Relaxed structures: Ti2FeCoSb2

In Ti2FeCoSb2, one Ti atom in 8 was replaced by Nb or W. All runs used one cell of 24 atoms, in which the atoms and the lattice relaxed.

Ti2FeCoSb2 (P-4m2), spin-polarized, relaxed in PBEsol:
{"group": "P-4m2", "cell": {"a": 4.135, "c": 5.835}, "sites": [["Co", "1c", 0.5, 0.5, 0.5], ["Fe", "1a", 0, 0, 0], ["Sb", "2g", 0, 0.5, 0.752], ["Ti", "2g", 0, 0.5, 0.251]]}

Nb substituting for Ti in Ti2FeCoSb2 (P-4m2), 1 in 8, spin-polarized, relaxed in PBEsol:
24
Lattice="-4.1381 -4.134 5.838 4.1381 4.134 5.838 -4.1381 4.134 -5.838" pbc="T T T"
Co -6.206 2.067 -2.918
Co -2.07 2.067 -2.918
Sb -4.138 2.067 -1.453
Ti -2.064 4.135 -1.457
Fe -4.138 0.001 -0.001
Fe 0 0.02 0.013
Fe -4.138 4.133 -0.001
Fe 0 4.114 0.013
Sb -6.193 -0.016 1.451
Sb -2.083 -0.016 1.451
Ti -4.138 2.067 1.46
Nb 0 2.067 1.455
Sb -2.083 4.15 1.451
Ti 0 6.201 1.452
Co -2.061 2.067 2.911
Co 2.061 2.067 2.911
Sb -4.138 -2.067 4.361
Ti -2.074 0.001 4.381
Sb -4.138 2.067 4.39
Sb 0 2.067 4.404
Ti -2.074 4.133 4.381
Ti 2.074 4.133 4.381
Sb -2.055 0.016 7.289
Ti 0 2.067 7.296

Nb substituting for Ti in Ti2FeCoSb2 (P-4m2), 1 in 8, spin-polarized, relaxed in r2SCAN (doubtful):
24
Lattice="-4.178 -4.1811 5.9046 4.178 4.1811 5.9046 -4.178 4.1811 -5.9046" pbc="T T T"
Sb -4.178 2.091 -1.482
Ti -2.055 4.177 -1.497
Fe -4.178 0.002 0.007
Fe -4.178 4.179 0.007
Sb -6.27 -0.018 1.472
Sb -2.086 -0.018 1.472
Ti -4.178 2.091 1.524
Nb 0 2.091 1.472
Sb -2.086 4.199 1.472
Ti 0 6.272 1.476
Co -6.265 2.091 2.94
Co -2.091 2.091 2.94
Co -6.253 -2.091 2.954
Co -2.103 -2.091 2.954
Sb -4.178 -2.091 4.423
Ti -2.123 -0.004 4.407
Sb -4.178 2.091 4.45
Sb 0 2.091 4.442
Ti -2.123 4.185 4.407
Ti 2.123 4.185 4.407
Fe -4.178 -4.163 5.901
Fe -4.178 -0.018 5.901
Sb -2.092 0.018 7.377
Ti 0 2.091 7.429

W substituting for Ti in Ti2FeCoSb2 (P-4m2), 1 in 8, spin-polarized, relaxed in PBEsol:
24
Lattice="-4.1288 -4.1173 5.8257 4.1288 4.1173 5.8257 -4.1288 4.1173 -5.8257" pbc="T T T"
Co -6.188 2.059 -2.909
Co -2.07 2.059 -2.909
Sb -4.129 2.059 -1.457
Ti -2.069 4.11 -1.443
Fe -4.129 0.001 0
Fe 0 0.064 0.045
Fe -4.129 4.116 0
Fe 0 4.054 0.045
Ti -4.129 2.059 1.432
W 0 2.059 1.445
Ti 0 6.176 1.448
Sb -6.176 -0.017 1.453
Sb -2.082 -0.017 1.453
Sb -2.082 4.134 1.453
Co -2.019 2.059 2.88
Co 2.019 2.059 2.88
Sb -4.129 -2.059 4.338
Ti -2.059 -0.007 4.383
Sb -4.129 2.059 4.375
Sb 0 2.059 4.387
Ti -2.059 4.124 4.383
Ti 2.059 4.124 4.383
Sb -2.047 0.017 7.279
Ti 0 2.059 7.264

W substituting for Ti in Ti2FeCoSb2 (P-4m2), 1 in 8, spin-polarized, relaxed in r2SCAN (doubtful):
24
Lattice="-4.1663 -4.1555 5.8757 4.1663 4.1555 5.8757 -4.1663 4.1555 -5.8757" pbc="T T T"
Co -6.247 2.078 -2.93
Co -2.085 2.078 -2.93
Sb -4.166 2.078 -1.468
Ti -2.072 4.144 -1.472
Fe -4.166 -0.001 0.01
Fe 0 0.063 0.034
Fe 0 4.092 0.034
Sb -6.247 -0.017 1.466
Sb -2.086 -0.017 1.466
Ti -4.166 2.078 1.47
W 0 2.078 1.456
Sb -2.086 4.173 1.466
Ti 0 6.233 1.476
Co -2.038 2.078 2.897
Co 2.038 2.078 2.897
Sb -4.166 -2.078 4.384
Ti -2.094 -0.011 4.404
Sb -4.166 2.078 4.415
Sb 0 2.078 4.412
Ti -2.094 4.167 4.404
Ti 2.094 4.167 4.404
Fe 0 0.001 5.886
Sb -2.08 0.017 7.342
Ti 0 2.078 7.357
